Relaxed structures: CS2

Hydrostatic pressure was applied to CS2. The atoms and the lattice relaxed at each pressure.

CS2 (Pbcn), relaxed in optB88-vdW (SIESTA):
{"group": "Pbcn", "cell": {"a": 5.832, "b": 7.544, "c": 6.993}, "sites": [["C", "4c", 0, 0.3638, 0.75], ["S", "8d", 0.2323, 0.3614, 0.8703]]}

CS2 (Pbcn), at 0.5 GPa, relaxed in HSE06+D3 (VASP):
{"group": "Pbcn", "cell": {"a": 5.889, "b": 7.691, "c": 7.2}, "sites": [["C", "4c", 0, 0.3631, 0.75], ["S", "8d", 0.2253, 0.3622, 0.8588]]}

CS2 (Pbcn), at 0.5 GPa, relaxed in rVV10 (our DFT code):
{"group": "Pbcn", "cell": {"a": 5.7, "b": 7.395, "c": 6.854}, "sites": [["C", "4c", 0, 0.3642, 0.75], ["S", "8d", 0.2334, 0.3623, 0.8697]]}

CS2 (Pbcn), at 0.5 GPa, relaxed in r2SCAN+D3(BJ) (our DFT code):
{"group": "Pbcn", "cell": {"a": 5.755, "b": 7.499, "c": 6.858}, "sites": [["C", "4c", 0, 0.364, 0.75], ["S", "8d", 0.2293, 0.3624, 0.8687]]}

CS2 (Pbcn), at 0.5 GPa, relaxed in optB88-vdW (SIESTA):
{"group": "Pbcn", "cell": {"a": 5.741, "b": 7.409, "c": 6.873}, "sites": [["C", "4c", 0, 0.3658, 0.75], ["S", "8d", 0.236, 0.363, 0.8722]]}

CS2 (Pbcn), at 1 GPa, relaxed in HSE06+D3 (VASP):
{"group": "Pbcn", "cell": {"a": 5.767, "b": 7.511, "c": 7.034}, "sites": [["C", "4c", 0, 0.3637, 0.75], ["S", "8d", 0.2292, 0.3625, 0.8623]]}

CS2 (Pbcn), at 1 GPa, relaxed in rVV10 (our DFT code):
{"group": "Pbcn", "cell": {"a": 5.631, "b": 7.291, "c": 6.766}, "sites": [["C", "4c", 0, 0.3654, 0.75], ["S", "8d", 0.236, 0.3632, 0.8714]]}

CS2 (Pbcn), at 1 GPa, relaxed in r2SCAN+D3(BJ) (our DFT code):
{"group": "Pbcn", "cell": {"a": 5.673, "b": 7.367, "c": 6.76}, "sites": [["C", "4c", 0, 0.3653, 0.75], ["S", "8d", 0.2323, 0.3633, 0.8706]]}

CS2 (Pbcn), at 1 GPa, relaxed in optB88-vdW (SIESTA):
{"group": "Pbcn", "cell": {"a": 5.671, "b": 7.303, "c": 6.79}, "sites": [["C", "4c", 0, 0.3669, 0.75], ["S", "8d", 0.2386, 0.3637, 0.8738]]}

CS2 (Pbcn), at 1.5 GPa, relaxed in HSE06+D3 (VASP):
{"group": "Pbcn", "cell": {"a": 5.679, "b": 7.385, "c": 6.908}, "sites": [["C", "4c", 0, 0.3643, 0.75], ["S", "8d", 0.232, 0.3628, 0.8652]]}

CS2 (Pbcn), at 1.5 GPa, relaxed in rVV10 (our DFT code):
{"group": "Pbcn", "cell": {"a": 5.576, "b": 7.207, "c": 6.696}, "sites": [["C", "4c", 0, 0.3664, 0.75], ["S", "8d", 0.2381, 0.3639, 0.8728]]}

CS2 (Pbcn), at 1.5 GPa, relaxed in optB88-vdW (SIESTA):
{"group": "Pbcn", "cell": {"a": 5.613, "b": 7.218, "c": 6.722}, "sites": [["C", "4c", 0, 0.3679, 0.75], ["S", "8d", 0.2408, 0.3643, 0.8753]]}

CS2 (Pbcn), at 2 GPa, relaxed in optB88-vdW (SIESTA):
{"group": "Pbcn", "cell": {"a": 5.567, "b": 7.145, "c": 6.659}, "sites": [["C", "4c", 0, 0.3688, 0.75], ["S", "8d", 0.2427, 0.3649, 0.8764]]}
